Eu2Zn2SiGe (P-6m2)

Eu2Zn2SiGe was built from EuZnSi (P63/mmc) by making a 1 + 1 superlattice of Si and Ge (0001) planes.

How was it computed?
VASP relaxed the cell in PBEsol, with PBE PAW potentials (Si, Zn, Ge_d, Eu), a 500 eV cutoff, Gaussian smearing of 0.1 eV. A copy was also relaxed with the machine-learned potential MACE-MPA-0 and r2SCAN (VASP).

Computing times, on virtual CPUs of a shared Intel Xeon server
Method | k-points | One run
PBEsol (VASP) | 11×11×5 | 2 min on 12 CPUs
r2SCAN (VASP) | 11×11×5 | 6.9 min on 16 CPUs
mBEEF (VASP) | 11×11×5 | 15 min on 8 CPUs
MACE-MPA-0 | n/a | under 1 s on 1 CPU
One run is the wall time to compute the 6-atom cell from scratch, at fixed geometry with those k-points, plus any analysis of its bands, orbitals and charges, which differs between methods.

PBEsol: Without U the 4f levels lie too near the Fermi level. r2SCAN: Without U the 4f levels lie too near the Fermi level. The density of states is a broadened average over interpolated bands, and can be 20% or more from the value at the Fermi level itself. The spins were started parallel, and another order may lie lower.

What does the calculation predict?
Property | Method and value
Formation energy (eV/atom) | PBEsol gives −0.600, MACE-MPA-0 gives −0.535, r2SCAN gives −0.642
Spin moment per atom (μB) | PBEsol gives 2.33, r2SCAN gives 2.34
Volume per atom (Å³) | PBEsol gives 21.05, MACE-MPA-0 gives 22.58, r2SCAN gives 22.24
Bulk modulus (GPa) | MACE-MPA-0 gives 50
Density of states within 0.4 eV of E_F (states/eV per atom) | PBEsol gives 2.36, r2SCAN gives 2.12

It has no band gap in PBEsol, and the states at the Fermi level are mainly Eu f.

What is known of its stability?
At 0 K, MACE-MPA-0 finds no imaginary vibration in a supercell of 24 atoms.

Where are the atoms?
{"space_group": "P-6m2 (No. 187)", "abc_angstrom": [4.231, 4.231, 8.147], "angles": [90, 90, 120], "sites": [["Ge", "1f", 0.6667, 0.3333, 0.5], ["Si", "1c", 0.3333, 0.6667, 0], ["Zn", "1e", 0.6667, 0.3333, 0], ["Zn", "1d", 0.3333, 0.6667, 0.5], ["Eu", "2g", 0, 0, 0.2479]]}